Orthorhombic SrCuInSe3 from first principles

This crystal was built from SrCuInS3 (Cmcm) by replacing S by Se.

Method
r2SCAN: meta-GGA DFT (VASP), gave the structure
HSE06: hybrid DFT (VASP), at the r2SCAN geometry
PBEsol: plane-wave DFT (VASP), relaxed for itself
PET-OMat-S: machine-learned potential, relaxed for itself

Computing times, on virtual CPUs of a shared Intel Xeon server
Method | k-points | One run
r2SCAN (VASP) | 7×7×3 | not given
r2SCAN (GPAW) | 7×7×3 | 13 min on 8 CPUs
PBEsol (VASP) | 7×7×3 | not given
HSE06 (VASP) | 4×4×2 | not given
PET-OMat-S | n/a | 1 s on 1 CPU
One run is the wall time to compute the 12-atom cell from scratch, at fixed geometry with those k-points, plus any analysis of its bands, orbitals and charges, which differs between methods.

Structure
data_SrCuInSe3
_symmetry_space_group_name_H-M 'Cmcm'
_symmetry_Int_Tables_number 63
_cell_length_a 4.059
_cell_length_b 13.17
_cell_length_c 10.618
_cell_angle_alpha 90
_cell_angle_beta 90
_cell_angle_gamma 90
loop_
_atom_site_label
_atom_site_fract_x
_atom_site_fract_y
_atom_site_fract_z
Se1 0 0.072 0.25
Se2 0 0.3628 0.0547
Cu1 0 0.4613 0.25
Sr1 0 0.2497 0.75
In1 0 0 0

In has 6 Se at 2.78 to 2.82 Å.

Properties
Property | Method and value
Band gap (eV) | r2SCAN gives 0.37, HSE06 gives 0.94, PBEsol gives 0.07
Formation energy (eV/atom) | r2SCAN gives −1.068, PBEsol gives −0.890, PET-OMat-S gives −0.878
Volume per atom (Å³) | r2SCAN gives 23.65, PBEsol gives 22.81, PET-OMat-S gives 24.08
Bulk modulus (GPa) | PET-OMat-S gives 44
Harmonic-mean electron mass (m_e) | r2SCAN gives 0.128

In r2SCAN the gap is direct; the valence edge is mainly Cu d and Se p; the conduction edge is mainly In s and Se p.

Stability
At 0 K, PET-OMat-S finds a vibration that is very soft or unstable.